Relaxed structures: TiNiCd

One point defect at a time was put into TiNiCd: Ti vacancy; Ni vacancy (next to 3 Cd, 2 Ni and 6 Ti). The perfect cell has 27 atoms. Its lattice was held, and the atoms relaxed.

A neutral Ti vacancy in TiNiCd (P-62m), 27-atom cell, spin-polarized, relaxed in PBEsol:
{"group": "Amm2", "cell": {"a": 8.412, "b": 12.869, "c": 7.43}, "sites": [["Cd", "2b", 0.5, 0, 0.7083], ["Cd", "4c", 0.1608, 0, 0.6907], ["Cd", "4e", 0.5, 0.1443, 0.1419], ["Cd", "8f", 0.1627, 0.1403, 0.1568], ["Ni", "2a", 0, 0, 0.9828], ["Ni", "4c", 0.3243, 0, 0.9935], ["Ni", "4e", 0.5, 0.1645, 0.4964], ["Ni", "8f", 0.1731, 0.1735, 0.5056], ["Ti", "4c", 0.3311, 0, 0.3805], ["Ti", "4d", 0, 0.1895, 0.8163], ["Ti", "8f", 0.3303, 0.189, 0.8108]]}

A neutral Ni vacancy (next to 3 Cd, 2 Ni and 6 Ti) in TiNiCd (P-62m), 27-atom cell, relaxed in PBEsol:
{"group": "P-6", "cell": {"a": 7.43, "c": 8.412}, "sites": [["Cd", "3j", 0.0254, 0.316, 0], ["Cd", "6l", 0.0089, 0.2974, 0.3325], ["Ni", "1b", 0, 0, 0.5], ["Ni", "1e", "2/3", "1/3", 0], ["Ni", "2g", 0, 0, 0.1598], ["Ni", "2h", "1/3", "2/3", 0.3409], ["Ni", "2i", "2/3", "1/3", 0.3353], ["Ti", "3k", 0.3799, 0.3728, 0.5], ["Ti", "6l", 0.384, 0.3621, 0.1732]]}
